Relaxed structures: ZrMoSi2C4

The Si and Mo atoms of ZrMoSi2C4 were arranged in different patterns on the sites that they share. All patterns used one cell of 16 atoms with 6 of these sites, and the atoms and the lattice relaxed.

ZrMoSi2C4 (P3m1), P3m1 order with 40% unlike pairs, relaxed in r2SCAN:
{"group": "P3m1", "cell": {"a": 3.227, "c": 11.07}, "sites": [["C", "1a", 0, 0, 0.4934], ["C", "1a", 0, 0, 0.9794], ["C", "1b", "1/3", "2/3", 0.2731], ["C", "1c", "2/3", "1/3", 0.7586], ["Mo", "1a", 0, 0, 0.6843], ["Si", "1b", "1/3", "2/3", 0.4426], ["Si", "1c", "2/3", "1/3", 0.9318], ["Zr", "1a", 0, 0, 0.1888]]}

ZrMoSi2C4 (P3m1), P3m1 order with 40% unlike pairs, relaxed in PBEsol:
{"group": "P3m1", "cell": {"a": 3.207, "c": 11.058}, "sites": [["C", "1a", 0, 0, 0.0207], ["C", "1a", 0, 0, 0.5057], ["C", "1b", "1/3", "2/3", 0.7266], ["C", "1c", "2/3", "1/3", 0.2415], ["Mo", "1a", 0, 0, 0.3165], ["Si", "1b", "1/3", "2/3", 0.5569], ["Si", "1c", "2/3", "1/3", 0.0675], ["Zr", "1a", 0, 0, 0.8125]]}

ZrMoSi2C4 (P3m1), P3m1 order with 40% unlike pairs, relaxed in r2SCAN+D3(BJ)-ATM:
{"group": "P3m1", "cell": {"a": 3.218, "c": 11.047}, "sites": [["C", "1a", 0, 0, 0.4933], ["C", "1a", 0, 0, 0.9794], ["C", "1b", "1/3", "2/3", 0.2732], ["C", "1c", "2/3", "1/3", 0.7587], ["Mo", "1a", 0, 0, 0.6842], ["Si", "1b", "1/3", "2/3", 0.4427], ["Si", "1c", "2/3", "1/3", 0.9319], ["Zr", "1a", 0, 0, 0.1886]]}

ZrMoSi2C4 (P3m1), P3m1 order with 30% unlike pairs, unstable to distortion according to a learned potential, relaxed in r2SCAN:
{"group": "P3m1", "cell": {"a": 3.218, "c": 22.15}, "sites": [["C", "1a", 0, 0, 0.2445], ["C", "1a", 0, 0, 0.4863], ["C", "1a", 0, 0, 0.7644], ["C", "1a", 0, 0, 0.9886], ["C", "1b", "1/3", "2/3", 0.1343], ["C", "1b", "1/3", "2/3", 0.6379], ["C", "1c", "2/3", "1/3", 0.3767], ["C", "1c", "2/3", "1/3", 0.8761], ["Mo", "1a", 0, 0, 0.3397], ["Mo", "1b", "1/3", "2/3", 0.7241], ["Si", "1a", 0, 0, 0.8506], ["Si", "1b", "1/3", "2/3", 0.2186], ["Si", "1c", "2/3", "1/3", 0.4642], ["Si", "1c", "2/3", "1/3", 0.9634], ["Zr", "1a", 0, 0, 0.0917], ["Zr", "1a", 0, 0, 0.5909]]}

ZrMoSi2C4 (P3m1), P3m1 order with 30% unlike pairs, unstable to distortion according to a learned potential, relaxed in PBEsol:
{"group": "P3m1", "cell": {"a": 3.197, "c": 22.131}, "sites": [["C", "1a", 0, 0, 0.2449], ["C", "1a", 0, 0, 0.4865], ["C", "1a", 0, 0, 0.7645], ["C", "1a", 0, 0, 0.9887], ["C", "1b", "1/3", "2/3", 0.1344], ["C", "1b", "1/3", "2/3", 0.6376], ["C", "1c", "2/3", "1/3", 0.3768], ["C", "1c", "2/3", "1/3", 0.8763], ["Mo", "1a", 0, 0, 0.3392], ["Mo", "1b", "1/3", "2/3", 0.7237], ["Si", "1a", 0, 0, 0.8509], ["Si", "1b", "1/3", "2/3", 0.2189], ["Si", "1c", "2/3", "1/3", 0.4645], ["Si", "1c", "2/3", "1/3", 0.9636], ["Zr", "1a", 0, 0, 0.0911], ["Zr", "1a", 0, 0, 0.5904]]}

ZrMoSi2C4 (P3m1), P3m1 order with 30% unlike pairs, unstable to distortion according to a learned potential, relaxed in r2SCAN+D3(BJ)-ATM:
{"group": "P3m1", "cell": {"a": 3.209, "c": 22.108}, "sites": [["C", "1a", 0, 0, 0.2444], ["C", "1a", 0, 0, 0.4862], ["C", "1a", 0, 0, 0.7646], ["C", "1a", 0, 0, 0.9886], ["C", "1b", "1/3", "2/3", 0.1343], ["C", "1b", "1/3", "2/3", 0.6379], ["C", "1c", "2/3", "1/3", 0.3768], ["C", "1c", "2/3", "1/3", 0.8762], ["Mo", "1a", 0, 0, 0.3396], ["Mo", "1b", "1/3", "2/3", 0.7242], ["Si", "1a", 0, 0, 0.8507], ["Si", "1b", "1/3", "2/3", 0.2187], ["Si", "1c", "2/3", "1/3", 0.4642], ["Si", "1c", "2/3", "1/3", 0.9634], ["Zr", "1a", 0, 0, 0.0916], ["Zr", "1a", 0, 0, 0.5907]]}

ZrMoSi2C4 (P3m1), P3m1 order with 20% unlike pairs, relaxed in r2SCAN:
{"group": "P3m1", "cell": {"a": 3.208, "c": 11.083}, "sites": [["C", "1a", 0, 0, 0.7291], ["C", "1b", "1/3", "2/3", 0.2528], ["C", "1c", "2/3", "1/3", 0.0288], ["C", "1c", "2/3", "1/3", 0.4761], ["Mo", "1a", 0, 0, 0.5567], ["Si", "1b", "1/3", "2/3", 0.0776], ["Si", "1c", "2/3", "1/3", 0.3033], ["Zr", "1c", "2/3", "1/3", 0.8236]]}

ZrMoSi2C4 (P3m1), P3m1 order with 20% unlike pairs, relaxed in PBEsol:
{"group": "P3m1", "cell": {"a": 3.188, "c": 11.073}, "sites": [["C", "1a", 0, 0, 0.5243], ["C", "1a", 0, 0, 0.9714], ["C", "1b", "1/3", "2/3", 0.2707], ["C", "1c", "2/3", "1/3", 0.7476], ["Mo", "1b", "1/3", "2/3", 0.4426], ["Si", "1a", 0, 0, 0.6972], ["Si", "1c", "2/3", "1/3", 0.9228], ["Zr", "1a", 0, 0, 0.1753]]}

ZrMoSi2C4 (P3m1), P3m1 order with 20% unlike pairs, relaxed in r2SCAN+D3(BJ)-ATM:
{"group": "P3m1", "cell": {"a": 3.199, "c": 11.064}, "sites": [["C", "1a", 0, 0, 0.5243], ["C", "1a", 0, 0, 0.971], ["C", "1b", "1/3", "2/3", 0.271], ["C", "1c", "2/3", "1/3", 0.7473], ["Mo", "1b", "1/3", "2/3", 0.4433], ["Si", "1a", 0, 0, 0.6969], ["Si", "1c", "2/3", "1/3", 0.9223], ["Zr", "1a", 0, 0, 0.176]]}

ZrMoSi2C4 (P3m1), P3m1 order with 10% unlike pairs, unstable to distortion according to a learned potential, relaxed in r2SCAN:
{"group": "P3m1", "cell": {"a": 3.232, "c": 21.926}, "sites": [["C", "1a", 0, 0, 0.254], ["C", "1a", 0, 0, 0.4805], ["C", "1a", 0, 0, 0.7568], ["C", "1a", 0, 0, 0.9957], ["C", "1b", "1/3", "2/3", 0.1427], ["C", "1b", "1/3", "2/3", 0.6283], ["C", "1c", "2/3", "1/3", 0.3672], ["C", "1c", "2/3", "1/3", 0.8839], ["Mo", "1a", 0, 0, 0.8457], ["Mo", "1b", "1/3", "2/3", 0.717], ["Si", "1a", 0, 0, 0.3417], ["Si", "1b", "1/3", "2/3", 0.2276], ["Si", "1c", "2/3", "1/3", 0.4554], ["Si", "1c", "2/3", "1/3", 0.9708], ["Zr", "1a", 0, 0, 0.1007], ["Zr", "1a", 0, 0, 0.5841]]}

ZrMoSi2C4 (P3m1), P3m1 order with 10% unlike pairs, unstable to distortion according to a learned potential, relaxed in PBEsol:
{"group": "P3m1", "cell": {"a": 3.215, "c": 21.882}, "sites": [["C", "1a", 0, 0, 0.2542], ["C", "1a", 0, 0, 0.4807], ["C", "1a", 0, 0, 0.7566], ["C", "1a", 0, 0, 0.9955], ["C", "1b", "1/3", "2/3", 0.1427], ["C", "1b", "1/3", "2/3", 0.6282], ["C", "1c", "2/3", "1/3", 0.3675], ["C", "1c", "2/3", "1/3", 0.8838], ["Mo", "1a", 0, 0, 0.8454], ["Mo", "1b", "1/3", "2/3", 0.7166], ["Si", "1a", 0, 0, 0.342], ["Si", "1b", "1/3", "2/3", 0.2278], ["Si", "1c", "2/3", "1/3", 0.4558], ["Si", "1c", "2/3", "1/3", 0.9711], ["Zr", "1a", 0, 0, 0.1002], ["Zr", "1a", 0, 0, 0.5838]]}

ZrMoSi2C4 (P3m1), P3m1 order with 10% unlike pairs, unstable to distortion according to a learned potential, relaxed in r2SCAN+D3(BJ)-ATM:
{"group": "P3m1", "cell": {"a": 3.224, "c": 21.885}, "sites": [["C", "1a", 0, 0, 0.254], ["C", "1a", 0, 0, 0.4803], ["C", "1a", 0, 0, 0.7569], ["C", "1a", 0, 0, 0.9958], ["C", "1b", "1/3", "2/3", 0.1428], ["C", "1b", "1/3", "2/3", 0.6282], ["C", "1c", "2/3", "1/3", 0.3672], ["C", "1c", "2/3", "1/3", 0.8841], ["Mo", "1a", 0, 0, 0.8458], ["Mo", "1b", "1/3", "2/3", 0.7169], ["Si", "1a", 0, 0, 0.3416], ["Si", "1b", "1/3", "2/3", 0.2277], ["Si", "1c", "2/3", "1/3", 0.4553], ["Si", "1c", "2/3", "1/3", 0.971], ["Zr", "1a", 0, 0, 0.1006], ["Zr", "1a", 0, 0, 0.5838]]}
